Relaxed structures: Ca2SiO4

In Ca2SiO4, one Si atom in 5 was replaced by Pd or Pb. All runs used one cell of 35 atoms, in which the atoms and the lattice relaxed.

Pd substituting for Si in Ca2SiO4 (I4/mmm), 1 in 5, relaxed in HSE06:
{"group": "I4/m", "cell": {"a": 8.103, "c": 11.659}, "sites": [["Ca", "4e", 0, 0, 0.3578], ["Ca", "16i", 0.1004, 0.6984, 0.1462], ["O", "4c", 0, 0.5, 0], ["O", "4e", 0, 0, 0.1687], ["O", "8h", 0.0999, 0.1982, 0.5], ["O", "8h", 0.1076, 0.2106, 0], ["O", "16i", 0.0949, 0.7006, 0.3455], ["Pd", "2a", 0, 0, 0], ["Si", "8h", 0.094, 0.7016, 0.5]]}

Pd substituting for Si in Ca2SiO4 (I4/mmm), 1 in 5, relaxed in PBEsol:
{"group": "I4/m", "cell": {"a": 8.104, "c": 11.605}, "sites": [["Ca", "4e", 0, 0, 0.3576], ["Ca", "16i", 0.0999, 0.6989, 0.1465], ["O", "4c", 0, 0.5, 0], ["O", "4e", 0, 0, 0.1701], ["O", "8h", 0.1003, 0.1979, 0.5], ["O", "8h", 0.108, 0.211, 0], ["O", "16i", 0.0943, 0.7007, 0.3442], ["Pd", "2a", 0, 0, 0], ["Si", "8h", 0.0935, 0.7017, 0.5]]}

Pd substituting for Si in Ca2SiO4 (I4/mmm), 1 in 5, relaxed in r2SCAN:
{"group": "I4/m", "cell": {"a": 8.111, "c": 11.672}, "sites": [["Ca", "4e", 0, 0, 0.3579], ["Ca", "16i", 0.1001, 0.6989, 0.1464], ["O", "4c", 0, 0.5, 0], ["O", "4e", 0, 0, 0.1697], ["O", "8h", 0.0999, 0.1981, 0.5], ["O", "8h", 0.1082, 0.2116, 0], ["O", "16i", 0.0945, 0.7008, 0.3451], ["Pd", "2a", 0, 0, 0], ["Si", "8h", 0.0934, 0.7017, 0.5]]}

Pb substituting for Si in Ca2SiO4 (I4/mmm), 1 in 5, relaxed in HSE06:
{"group": "I4/m", "cell": {"a": 8.255, "c": 11.693}, "sites": [["Ca", "4e", 0, 0, 0.3604], ["Ca", "16i", 0.1048, 0.6909, 0.1473], ["O", "4c", 0, 0.5, 0], ["O", "4e", 0, 0, 0.1746], ["O", "8h", 0.0973, 0.1975, 0.5], ["O", "8h", 0.1162, 0.2208, 0], ["O", "16i", 0.0904, 0.7013, 0.3448], ["Pb", "2a", 0, 0, 0], ["Si", "8h", 0.0912, 0.7022, 0.5]]}

Pb substituting for Si in Ca2SiO4 (I4/mmm), 1 in 5, relaxed in PBEsol:
{"group": "I4/m", "cell": {"a": 8.258, "c": 11.644}, "sites": [["Ca", "4e", 0, 0, 0.3606], ["Ca", "16i", 0.1042, 0.3089, 0.1477], ["O", "4c", 0, 0.5, 0], ["O", "4e", 0, 0, 0.1763], ["O", "8h", 0.0978, 0.8029, 0.5], ["O", "8h", 0.1168, 0.7789, 0], ["O", "16i", 0.0894, 0.2988, 0.3436], ["Pb", "2a", 0, 0, 0], ["Si", "8h", 0.0905, 0.2977, 0.5]]}

Pb substituting for Si in Ca2SiO4 (I4/mmm), 1 in 5, relaxed in r2SCAN:
{"group": "I4/m", "cell": {"a": 8.254, "c": 11.714}, "sites": [["Ca", "4e", 0, 0, 0.3605], ["Ca", "16i", 0.1044, 0.6915, 0.1476], ["O", "4c", 0, 0.5, 0], ["O", "4e", 0, 0, 0.1753], ["O", "8h", 0.0973, 0.1975, 0.5], ["O", "8h", 0.1163, 0.2212, 0], ["O", "16i", 0.0904, 0.7013, 0.3445], ["Pb", "2a", 0, 0, 0], ["Si", "8h", 0.0909, 0.7023, 0.5]]}
